Computed properties of PtCuPS2 (Cmc21)

The starting structure is a calculated one, made by putting other elements into a structure from the Materials Project or the Crystallography Open Database and relaxing it with the learned potential PET-OMat.

We optimised the atoms and lattice with plane-wave PBEsol in VASP, keeping the symmetry. We then ran r2SCAN (GPAW) and TASK (VASP) on the result. For comparison we relaxed it with the machine-learned potential PET-OMat-S.

Computing times, on virtual CPUs of a shared Intel Xeon server
Method | k-points | One run
PBEsol (VASP) | 8×5×8 | not given
r2SCAN (GPAW) | 8×5×8 | 5.6 min on 8 CPUs
TASK (VASP) | 8×5×8 | not given
HSE06 (VASP) | 8×6×8 | not given
PET-OMat-S | n/a | under 1 s on 1 CPU
One run is the wall time to compute the 10-atom cell from scratch, at fixed geometry with those k-points, plus any analysis of its bands, orbitals and charges, which differs between methods. HSE06 (VASP) takes its exact exchange from every second k-point along each axis.

Spin-orbit coupling is left out of the properties listed below, though the crystal holds Pt. The formation energy's elemental references include orthorhombic P and the S8 molecule. TASK is a meta-GGA for band gaps, whose exchange depends strongly on the kinetic energy density, with LDA correlation.

Orthorhombic, Cmc21 (No. 36), with a = 3.679 Å, b = 15.517 Å, c = 5.692 Å
P 4a (0, 0.7318, 0.089)
S 4a (0, 0.0852, 0.375), 4a (0, 0.3796, 0.368)
Cu 4a (0, 0.0507, 0.995)
Pt 4a (0, 0.6818, 0.481)

Cu has 4 S at 2.22 to 2.25 Å.

Property | Method and value
Band gap (eV) | PBEsol gives 0.00, r2SCAN gives 0.14, TASK gives 0.32
Formation energy (eV/atom) | PBEsol gives −0.521, PET-OMat-S gives −0.443
Volume per atom (Å³) | PBEsol gives 16.25, PET-OMat-S gives 16.89
Bulk modulus (GPa) | PBEsol gives 136, PET-OMat-S gives 113
Shear modulus (GPa) | PBEsol gives 52, PET-OMat-S gives 53
Debye temperature from elasticity (K) | PBEsol gives 355, PET-OMat-S gives 357
Highest TO phonon at Γ (cm⁻¹) | PBEsol gives 471, PET-OMat-S gives 464

It has no band gap in PBEsol.

At 0 K, PBEsol finds no imaginary vibration at the zone centre.